Computed properties of Ru2MoCrN4 (P-6m2)

Ru2MoCrN4 was derived from Ta2MoCrN4 (P-6m2; itself made from MoN by substitution) by replacing Ta by Ru.

Structure relaxed by r2SCAN in our DFT code. Relaxed separately: the hybrid HSE06 (our DFT code) and PBEsol (our DFT code).

Computing times, on virtual CPUs of a shared AMD EPYC server
Method | k-points | One run
r2SCAN (our DFT code) | 15×15×3 | 40 s on 1 CPU
r2SCAN (VASP) | 15×15×3 | not given
PBEsol (our DFT code) | 15×15×3 | 34 s on 1 CPU
TM (VASP) | 15×15×3 | not given
r2SCAN (our DFT code, second run) | 15×15×3 | 30 s on 1 CPU
HSE06 (our DFT code) | 12×12×3 | 58 s on 4 CPUs
RPA@r2SCAN (VASP) | n/a | not given
PBEsol+DMFT (w2dynamics) | 24×24×6 | not given
One run is the wall time to compute the 8-atom cell from scratch, at fixed geometry with those k-points, plus any analysis of its bands, orbitals and charges, which differs between methods. The RPA's time for a cell covers about twenty starts of its program, on the primitive cell and several k-meshes, which count as one run. DMFT's k-points and times are for primitive cells, which can have fewer atoms, and one run covers its bands and all the iterations of its loop.

The properties listed below are for a state with no moment on Cr. HSE06 tends to make a metal's bands too wide and its moments too large, so a GGA is often nearer to measurement. The density of states is a broadened average over interpolated bands, and can be 20% or more from the value at the Fermi level itself.

Property | Method and value
Formation energy (eV/atom) | r2SCAN gives 0.030, HSE06 gives 0.271, PBEsol gives −0.085
Volume per atom (Å³) | r2SCAN gives 9.39, HSE06 gives 9.18, PBEsol gives 9.21
Bulk modulus (GPa) | PBEsol gives 347
Density of states at E_F (states/eV per atom) | r2SCAN gives 0.80, HSE06 gives 0.63, PBEsol gives 0.74
Shear modulus (GPa) | PBEsol gives 95

It has no band gap in r2SCAN, and the states at the Fermi level are mainly Ru d and Cr d. It has none in HSE06 either. The hybrid HISS+SOC in our DFT code has no result, as its electronic state failed the program's own checks. Dynamical mean-field theory (PBEsol+DMFT in w2dynamics; U = 5.7 eV and J = 0.7 eV on Cr d; U = 3.7 eV and J = 0.53 eV on Mo d; U = 4.8 eV and J = 0.62 eV on Ru d; a static U of 6 eV on N p) describes the paramagnet at 600 K. Such results depend on U and J, and some true Mott insulators stay metals. The paramagnet is a Fermi liquid. It has a mass enhancement of 1.3 and no large unscreened d moment.

At 0 K, the machine-learned potential SevenNet-l3i5 finds it unstable, with imaginary vibration at the zone centre (down to 67i cm⁻¹). In r2SCAN it is unstable against its elements. The RPA's numerical error is about 5 meV per atom in a crystal with a clear gap and 15 in one without, or at times three times that, so it doesn't resolve smaller differences. Its formation energies count from magnetic elements whose own energies can be 0.1 to 0.2 eV per atom off. In RPA@r2SCAN (VASP), at the r2SCAN geometry, this crystal's formation energy from the elements is 0.105 eV/atom.

{"space_group": "P-6m2 (No. 187)", "abc_angstrom": [2.812, 2.812, 10.967], "angles": [90, 90, 120], "sites": [["N", "2h", 0.3333, 0.6667, 0.1199], ["N", "2i", 0.6667, 0.3333, 0.3871], ["Cr", "1b", 0, 0, 0.5], ["Mo", "1a", 0, 0, 0], ["Ru", "2g", 0, 0, 0.262]]}